Crystal record: Zr2NbTi3Ge2Si (Amm2)

Zr2NbTi3Ge2Si was built from Zr3Ti3Ge2Si (P-62m) by replacing 33.3% of the Zr by Nb in an ordered pattern.

How was it computed?
r2SCAN: meta-GGA DFT (VASP), gave the structure
PBEsol: plane-wave DFT (VASP), relaxed for itself
PET-MAD-S 1.6: machine-learned potential, relaxed for itself
LDA: plane-wave DFT (GPAW), at the r2SCAN geometry

Computing times, on virtual CPUs of a shared Intel Xeon server
Method | k-points | One run
r2SCAN (VASP) | 6×6×9 | not given
r2SCAN (GPAW) | 6×6×9 | 6.7 min on 8 CPUs
PBEsol (VASP) | 6×6×9 | not given
LDA (GPAW) | 6×6×9 | 6.9 min on 2 CPUs
LAK (VASP) | 6×6×9 | not given
MS-B86bl (VASP) | 6×6×9 | not given
PET-MAD-S 1.6 | n/a | under 1 s on 1 CPU
One run is the wall time to compute the 9-atom cell from scratch, at fixed geometry with those k-points, plus any analysis of its bands, orbitals and charges, which differs between methods.

The density of states is a broadened average over interpolated bands, and can be 20% or more from the value at the Fermi level itself.

Where are the atoms?
data_Zr2NbTi3Ge2Si
_symmetry_space_group_name_H-M 'Amm2'
_symmetry_Int_Tables_number 38
_cell_length_a 3.704
_cell_length_b 12.063
_cell_length_c 6.98
_cell_angle_alpha 90
_cell_angle_beta 90
_cell_angle_gamma 90
loop_
_atom_site_label
_atom_site_fract_x
_atom_site_fract_y
_atom_site_fract_z
Si1 0 0 0.0051
Ti1 0.5 0 0.756
Ti2 0.5 0.1228 0.1239
Ge1 0.5 0.1626 0.4976
Nb1 0 0 0.4018
Zr1 0 0.297 0.297

What does the calculation predict?
Formation energy (eV/atom): r2SCAN gives −0.803, PBEsol gives −0.796, PET-MAD-S 1.6 gives −0.781
Volume per atom (Å³): r2SCAN gives 17.33, PBEsol gives 16.90, PET-MAD-S 1.6 gives 17.43
Bulk modulus (GPa): PET-MAD-S 1.6 gives 126
Density of states within 0.4 eV of E_F (states/eV per atom): r2SCAN gives 0.44, PBEsol gives 0.50, LDA gives 0.53

It has no band gap in r2SCAN, and the states at the Fermi level are mainly Ti d and Zr d.

What is known of its stability?
At 0 K, PET-MAD-S 1.6 finds no imaginary vibration in a supercell of 72 atoms. Its r2SCAN energy of mixing from Zr3Ti3Ge2Si and Nb3Ti3Ge2Si in the P-62m structure is −9 meV/atom.